Relaxed structures: Ni2MgSn

In Ni2MgSn, every Sn atom was replaced by Ge or In. Each began in the structure of Ni2MgSn, and the atoms and the lattice relaxed within its symmetry.

Ni2MgGe (Fm-3m), held on the lattice of Ni2MgSn, spin-polarized, relaxed in PBEsol:
{"group": "Fm-3m", "cell": {"a": 6.092}, "sites": [["Ge", "4b", 0, 0, 0.5], ["Mg", "4a", 0, 0, 0], ["Ni", "8c", 0.25, 0.25, 0.25]]}
